Tetragonal Sc4PdHg from first principles

Sc4PdHg was built from Zr4PdAu (P4/mmm) by replacing Au by Hg, then replacing Zr by Sc.

Method
We optimised the atoms and lattice with plane-wave r2SCAN in our DFT code, keeping the symmetry. For comparison we relaxed it with the hybrid HSE06 (our DFT code), PBEsol (our DFT code) and the machine-learned potential SevenNet-l3i5.

Computing times, on virtual CPUs of a shared AMD EPYC server
Method | k-points | One run
r2SCAN (our DFT code) | 11×11×3 | 35 s on 1 CPU
r2SCAN (VASP) | 11×11×3 | not given
PBEsol (our DFT code) | 11×11×3 | 20 s on 1 CPU
r2SCAN+rVV10 (VASP) | 11×11×3 | not given
TM (VASP) | 11×11×3 | not given
HSE06 (our DFT code) | 9×9×3 | 31 s on 4 CPUs
SevenNet-l3i5 | n/a | under 1 s on 1 CPU
One run is the wall time to compute the 6-atom cell from scratch, at fixed geometry with those k-points, plus any analysis of its bands, orbitals and charges, which differs between methods.

HSE06 tends to make a metal's bands too wide and its moments too large, so a GGA is often nearer to measurement. The density of states is a broadened average over interpolated bands, and can be 20% or more from the value at the Fermi level itself.

Structure
The crystal is tetragonal (P4/mmm). Its primitive cell in JSON:
{"lattice_angstrom": [[3.2947, 0.0, 0.0], [0.0, 3.2947, 0.0], [0.0, 0.0, 11.9432]], "species": ["Sc", "Sc", "Sc", "Sc", "Pd", "Hg"], "fractional": [[0.0, 0.0, 0.3354], [0.0, 0.0, 0.6646], [0.5, 0.5, 0.1356], [0.5, 0.5, 0.8644], [0.0, 0.0, 0.0], [0.5, 0.5, 0.5]]}

Properties
Property | r2SCAN | HSE06 | PBEsol | SevenNet-l3i5
Formation energy (eV/atom) | −0.448 | −0.489 | −0.443 | −0.449
Volume per atom (Å³) | 21.61 | 21.87 | 20.86 | 21.31
Bulk modulus (GPa) | n/a | 78 | 79 | 64
Density of states at E_F (states/eV per atom) | 1.34 | 0.87 | 1.48 | n/a
Shear modulus (GPa) | n/a | n/a | 35 | 16
Debye temperature from elasticity (K) | n/a | n/a | 281 | 194
Highest phonon at Γ (cm⁻¹) | 228 | n/a | 233 | 183

It has no band gap in r2SCAN, and the states at the Fermi level are mainly Sc d. It has none in HSE06 either.

Stability
At 0 K, r2SCAN finds no imaginary vibration at the zone centre.